Relaxed structures: MoSSe

In MoSSe, every Mo atom was replaced by Zr, Sn, Hf or W. Each began in the structure of MoSSe, and the atoms and the lattice relaxed within its symmetry.

MoSSe (P63mc), relaxed in LDA+SOC (our DFT code):
{"group": "P6_3mc", "cell": {"a": 3.184, "c": 12.373}, "sites": [["Mo", "2b", "1/3", "2/3", 0.2548], ["S", "2b", "1/3", "2/3", 0.8774], ["Se", "2b", "1/3", "2/3", 0.6178]]}

MoSSe (P63mc), relaxed in r2SCAN+D3(BJ)-ATM (our DFT code):
{"group": "P6_3mc", "cell": {"a": 3.239, "c": 12.789}, "sites": [["Mo", "2b", "1/3", "2/3", 0.2545], ["S", "2b", "1/3", "2/3", 0.8733], ["Se", "2b", "1/3", "2/3", 0.6222]]}

ZrSSe (P63mc), relaxed in LDA+SOC (our DFT code):
{"group": "P6_3mc", "cell": {"a": 3.57, "c": 12.016}, "sites": [["S", "2b", "1/3", "2/3", 0.8799], ["Se", "2b", "1/3", "2/3", 0.6131], ["Zr", "2b", "1/3", "2/3", 0.2571]]}

SnSSe (P63mc), unstable to distortion according to a learned potential, relaxed in PBE+D3(BJ) (VASP):
{"group": "P6_3mc", "cell": {"a": 3.718, "c": 11.474}, "sites": [["S", "2b", "1/3", "2/3", 0.8939], ["Se", "2b", "1/3", "2/3", 0.6021], ["Sn", "2b", "1/3", "2/3", 0.254]]}

SnSSe (P63mc), unstable to distortion according to a learned potential, relaxed in LDA+SOC (our DFT code):
{"group": "P6_3mc", "cell": {"a": 3.689, "c": 11.207}, "sites": [["S", "2b", "1/3", "2/3", 0.8964], ["Se", "2b", "1/3", "2/3", 0.5997], ["Sn", "2b", "1/3", "2/3", 0.2539]]}

HfSSe (P63mc), relaxed in PBE+D3(BJ) (VASP) (doubtful):
{"group": "P6_3mc", "cell": {"a": 3.567, "c": 12.381}, "sites": [["Hf", "2b", "1/3", "2/3", 0.2564], ["S", "2b", "1/3", "2/3", 0.8774], ["Se", "2b", "1/3", "2/3", 0.6162]]}

HfSSe (P63mc), relaxed in LDA+SOC (our DFT code):
{"group": "P6_3mc", "cell": {"a": 3.524, "c": 12.169}, "sites": [["Hf", "2b", "1/3", "2/3", 0.2564], ["S", "2b", "1/3", "2/3", 0.8782], ["Se", "2b", "1/3", "2/3", 0.6154]]}

WSSe (P63mc), relaxed in LDA+SOC (our DFT code):
{"group": "P6_3mc", "cell": {"a": 3.186, "c": 12.451}, "sites": [["S", "2b", "1/3", "2/3", 0.8774], ["Se", "2b", "1/3", "2/3", 0.6179], ["W", "2b", "1/3", "2/3", 0.2547]]}

WSSe (P63mc), relaxed in r2SCAN+D3(BJ)-ATM (our DFT code):
{"group": "P6_3mc", "cell": {"a": 3.235, "c": 12.853}, "sites": [["S", "2b", "1/3", "2/3", 0.8732], ["Se", "2b", "1/3", "2/3", 0.6223], ["W", "2b", "1/3", "2/3", 0.2545]]}

ZrSSe (P63mc), held on the lattice of MoSSe, relaxed in LDA+SOC (our DFT code):
{"group": "P6_3mc", "cell": {"a": 3.184, "c": 12.373}, "sites": [["S", "2b", "1/3", "2/3", 0.8888], ["Se", "2b", "1/3", "2/3", 0.6034], ["Zr", "2b", "1/3", "2/3", 0.2578]]}
